Relaxed structures: Mg4LaCu

One point defect at a time was put into Mg4LaCu: Mg vacancy (next to 2 Cu, 2 La and 8 Mg); La vacancy; Mg-on-La antisite. The perfect cell has 54 atoms. Its lattice was held, and the atoms relaxed.

A neutral Mg vacancy (next to 2 Cu, 2 La and 8 Mg) in Mg4LaCu (P-62m), 54-atom cell, relaxed in r2SCAN:
{"group": "Amm2", "cell": {"a": 13.406, "b": 18.032, "c": 10.411}, "sites": [["Cu", "2b", 0.5, 0, 0.9982], ["Cu", "4c", 0.1728, 0, 0.999], ["Cu", "4e", 0.5, 0.1661, 0.5001], ["Cu", "8f", 0.1663, 0.1654, 0.4985], ["La", "2b", 0.5, 0, 0.41], ["La", "4c", 0.1613, 0, 0.3972], ["La", "4e", 0.5, 0.2038, 0.7955], ["La", "8f", 0.1655, 0.2027, 0.7976], ["Mg", "2b", 0.5, 0, 0.747], ["Mg", "4c", 0.1629, 0, 0.7489], ["Mg", "4c", 0.3363, 0, 0.1638], ["Mg", "4d", 0, 0.0799, 0.9406], ["Mg", "4d", 0, 0.0926, 0.608], ["Mg", "4d", 0, 0.1531, 0.3314], ["Mg", "4d", 0, 0.2404, 0.0583], ["Mg", "4e", 0.5, 0.1257, 0.1252], ["Mg", "8f", 0.1703, 0.1262, 0.125], ["Mg", "8f", 0.3304, 0.0916, 0.6106], ["Mg", "8f", 0.3333, 0.1474, 0.3329], ["Mg", "8f", 0.3337, 0.2414, 0.0547], ["Mg", "8f", 0.3347, 0.0822, 0.9163]]}

A neutral Mg vacancy (next to 2 Cu, 2 La and 8 Mg) in Mg4LaCu (P-62m), 54-atom cell, relaxed in PBEsol:
{"group": "Amm2", "cell": {"a": 13.304, "b": 17.857, "c": 10.31}, "sites": [["Cu", "2b", 0.5, 0, 0.9984], ["Cu", "4c", 0.1731, 0, 0.9983], ["Cu", "4e", 0.5, 0.1662, 0.5004], ["Cu", "8f", 0.1661, 0.1654, 0.4985], ["La", "2b", 0.5, 0, 0.4102], ["La", "4c", 0.1608, 0, 0.3979], ["La", "4e", 0.5, 0.2041, 0.7955], ["La", "8f", 0.1653, 0.2029, 0.7976], ["Mg", "2b", 0.5, 0, 0.7456], ["Mg", "4c", 0.1634, 0, 0.747], ["Mg", "4c", 0.3361, 0, 0.1655], ["Mg", "4d", 0, 0.0805, 0.9387], ["Mg", "4d", 0, 0.0925, 0.6092], ["Mg", "4d", 0, 0.1521, 0.3308], ["Mg", "4d", 0, 0.2408, 0.0581], ["Mg", "4e", 0.5, 0.1265, 0.1259], ["Mg", "8f", 0.1691, 0.1264, 0.1262], ["Mg", "8f", 0.3306, 0.0916, 0.6102], ["Mg", "8f", 0.3331, 0.1476, 0.3329], ["Mg", "8f", 0.3333, 0.2413, 0.0553], ["Mg", "8f", 0.3346, 0.0831, 0.9156]]}

A neutral La vacancy in Mg4LaCu (P-62m), 54-atom cell, relaxed in r2SCAN:
{"group": "Amm2", "cell": {"a": 13.406, "b": 18.032, "c": 10.411}, "sites": [["Cu", "2a", 0, 0, 0.9986], ["Cu", "4c", 0.3332, 0, 0.9984], ["Cu", "4d", 0, 0.1734, 0.5028], ["Cu", "8f", 0.3311, 0.1647, 0.4992], ["La", "4c", 0.3376, 0, 0.4066], ["La", "4d", 0, 0.2019, 0.797], ["La", "8f", 0.3319, 0.2036, 0.7959], ["Mg", "2a", 0, 0, 0.7481], ["Mg", "2b", 0.5, 0, 0.1623], ["Mg", "4c", 0.1543, 0, 0.1759], ["Mg", "4c", 0.33, 0, 0.7461], ["Mg", "4d", 0, 0.1283, 0.1221], ["Mg", "4e", 0.5, 0.0824, 0.9169], ["Mg", "4e", 0.5, 0.0924, 0.6127], ["Mg", "4e", 0.5, 0.1481, 0.3325], ["Mg", "4e", 0.5, 0.2407, 0.055], ["Mg", "8f", 0.1603, 0.092, 0.6065], ["Mg", "8f", 0.1623, 0.1488, 0.3327], ["Mg", "8f", 0.1665, 0.0813, 0.9216], ["Mg", "8f", 0.1673, 0.2399, 0.0546], ["Mg", "8f", 0.3315, 0.1242, 0.1275]]}

A neutral La vacancy in Mg4LaCu (P-62m), 54-atom cell, relaxed in PBEsol:
{"group": "Amm2", "cell": {"a": 13.304, "b": 17.857, "c": 10.31}, "sites": [["Cu", "2a", 0, 0, 0.9983], ["Cu", "4c", 0.3334, 0, 0.9984], ["Cu", "4d", 0, 0.1751, 0.5035], ["Cu", "8f", 0.3314, 0.1647, 0.499], ["La", "4c", 0.3374, 0, 0.4067], ["La", "4d", 0, 0.2017, 0.7967], ["La", "8f", 0.3322, 0.2038, 0.7957], ["Mg", "2a", 0, 0, 0.7467], ["Mg", "2b", 0.5, 0, 0.1638], ["Mg", "4c", 0.1529, 0, 0.1787], ["Mg", "4c", 0.3304, 0, 0.7445], ["Mg", "4d", 0, 0.1299, 0.1215], ["Mg", "4e", 0.5, 0.0831, 0.9162], ["Mg", "4e", 0.5, 0.0923, 0.6121], ["Mg", "4e", 0.5, 0.1482, 0.3326], ["Mg", "4e", 0.5, 0.2407, 0.055], ["Mg", "8f", 0.1607, 0.0919, 0.6062], ["Mg", "8f", 0.1623, 0.1495, 0.3328], ["Mg", "8f", 0.167, 0.0819, 0.9208], ["Mg", "8f", 0.1684, 0.24, 0.0549], ["Mg", "8f", 0.3316, 0.1247, 0.1288]]}

A neutral Mg-on-La antisite in Mg4LaCu (P-62m), 54-atom cell, relaxed in r2SCAN:
{"group": "Amm2", "cell": {"a": 13.406, "b": 18.032, "c": 10.411}, "sites": [["Cu", "2a", 0, 0, 0.9931], ["Cu", "4c", 0.3331, 0, 0.0005], ["Cu", "4d", 0, 0.161, 0.4996], ["Cu", "8f", 0.3309, 0.1657, 0.4989], ["La", "4c", 0.3317, 0, 0.4063], ["La", "4d", 0, 0.2022, 0.798], ["La", "8f", 0.3314, 0.2042, 0.7957], ["Mg", "2a", 0, 0, 0.4198], ["Mg", "2a", 0, 0, 0.7428], ["Mg", "2b", 0.5, 0, 0.1653], ["Mg", "4c", 0.1579, 0, 0.1684], ["Mg", "4c", 0.3317, 0, 0.7478], ["Mg", "4d", 0, 0.1251, 0.1253], ["Mg", "4e", 0.5, 0.0826, 0.9185], ["Mg", "4e", 0.5, 0.0921, 0.6111], ["Mg", "4e", 0.5, 0.1473, 0.3326], ["Mg", "4e", 0.5, 0.2406, 0.0545], ["Mg", "8f", 0.162, 0.1477, 0.3331], ["Mg", "8f", 0.1637, 0.2405, 0.0547], ["Mg", "8f", 0.1639, 0.0924, 0.6101], ["Mg", "8f", 0.1664, 0.0817, 0.9191], ["Mg", "8f", 0.3309, 0.1252, 0.1269]]}

A neutral Mg-on-La antisite in Mg4LaCu (P-62m), 54-atom cell, relaxed in PBEsol:
{"group": "Amm2", "cell": {"a": 13.304, "b": 17.857, "c": 10.31}, "sites": [["Cu", "2a", 0, 0, 0.9937], ["Cu", "4c", 0.3332, 0, 0.0005], ["Cu", "4d", 0, 0.1623, 0.5], ["Cu", "8f", 0.3313, 0.1659, 0.4988], ["La", "4c", 0.3317, 0, 0.4066], ["La", "4d", 0, 0.2023, 0.7979], ["La", "8f", 0.3317, 0.2043, 0.7954], ["Mg", "2a", 0, 0, 0.421], ["Mg", "2a", 0, 0, 0.7425], ["Mg", "2b", 0.5, 0, 0.1668], ["Mg", "4c", 0.1582, 0, 0.1699], ["Mg", "4c", 0.332, 0, 0.7463], ["Mg", "4d", 0, 0.1264, 0.1252], ["Mg", "4e", 0.5, 0.0833, 0.9176], ["Mg", "4e", 0.5, 0.092, 0.6107], ["Mg", "4e", 0.5, 0.1474, 0.3326], ["Mg", "4e", 0.5, 0.2407, 0.0544], ["Mg", "8f", 0.1625, 0.1484, 0.3329], ["Mg", "8f", 0.1643, 0.2406, 0.0548], ["Mg", "8f", 0.1644, 0.0925, 0.6105], ["Mg", "8f", 0.1667, 0.0825, 0.9183], ["Mg", "8f", 0.3312, 0.1259, 0.1276]]}
